Relaxed structures: ScN

In ScN, one Sc atom in 16 was replaced by V, Zr or W. All runs used one cell of 32 atoms, in which the atoms and the lattice relaxed.

V substituting for Sc in ScN (Fm-3m), 1 in 16, spin-polarized, relaxed in PBE (Quantum ESPRESSO):
{"group": "Im-3m", "cell": {"a": 8.963}, "sites": [["N", "8c", 0.25, 0.25, 0.25], ["N", "12d", 0, 0.25, 0.5], ["N", "12e", 0, 0, 0.2413], ["Sc", "6b", 0, 0, 0.5], ["Sc", "24h", 0, 0.249, 0.249], ["V", "2a", 0, 0, 0]]}

W substituting for Sc in ScN (Fm-3m), 1 in 16, relaxed in PBE (Quantum ESPRESSO):
{"group": "Im-3m", "cell": {"a": 8.971}, "sites": [["N", "8c", 0.25, 0.25, 0.25], ["N", "12d", 0, 0.25, 0.5], ["N", "12e", 0, 0, 0.2398], ["Sc", "6b", 0, 0, 0.5], ["Sc", "24h", 0, 0.2505, 0.2505], ["W", "2a", 0, 0, 0]]}
